Monoclinic BaSr3AsSbBr2 from first principles

BaSr3AsSbBr2 was modelled from Pb4AsSbBr2 (P2/m) by replacing Pb by Sr, then replacing 25% of the Sr by Ba in an ordered pattern.

Method
We optimised the atoms and lattice with plane-wave r2SCAN in our DFT code, keeping the symmetry. For comparison we relaxed it with the hybrid HSE06 (VASP) and PBEsol (our DFT code).

Computing times, on virtual CPUs of a shared Intel Xeon server
Method | k-points | One run
r2SCAN (our DFT code) | 4×6×4 | 3.6 min on 2 CPUs
PBEsol (our DFT code) | 4×6×4 | 3.7 min on 1 CPU
HSE06 (VASP) | 2×3×2 | not given
One run is the wall time to compute the 8-atom cell from scratch, at fixed geometry with those k-points, plus any analysis of its bands, orbitals and charges, which differs between methods. Semilocal runs correct the energies, forces and stresses of HSE06 (VASP) for a coarse k-mesh, and a single run's time leaves them out.

Spin-orbit coupling is left out of the properties listed below, though the crystal holds Sb. The formation energy's elemental references include the Br2 molecule. The HSE06 k-mesh is coarse, which can put its gap about 0.05 eV off.

Properties
Band gap (eV): r2SCAN gives 1.38, HSE06 gives 1.75, PBEsol gives 0.94
Formation energy (eV/atom): r2SCAN gives −1.834, HSE06 gives −1.713, PBEsol gives −1.587
Volume per atom (Å³): r2SCAN gives 36.64, HSE06 gives 36.90, PBEsol gives 35.00
Mean static permittivity: r2SCAN gives 12.4
Bulk modulus (GPa): PBEsol gives 26
Long-wavelength refractive index: r2SCAN gives 2.32

In r2SCAN the gap is direct; the valence edge is mainly Sb p; the conduction edge is mainly Sr d and Ba d.

Stability
At 0 K, r2SCAN finds no imaginary vibration at the zone centre.

Structure
The crystal is monoclinic (Pm). Its primitive cell in POSCAR format:
BaSr3AsSbBr2
1.0
8.3145 0 -0.0835
0 4.7211 0
-2.8582 0 7.4955
As Br Sb Ba Sr
1 2 1 1 3
Direct
0.502 0.5 0.9926
0.9553 0.5 0.5016
0.517 0 0.4984
0.0101 0 0.0216
0.2544 0 0.76
0.7292 0 0.2157
0.2731 0.5 0.2175
0.7589 0.5 0.7925

Ba has 2 As at 3.24, 3 Br at 3.50 to 3.54 and 1 Sb at 3.41 Å.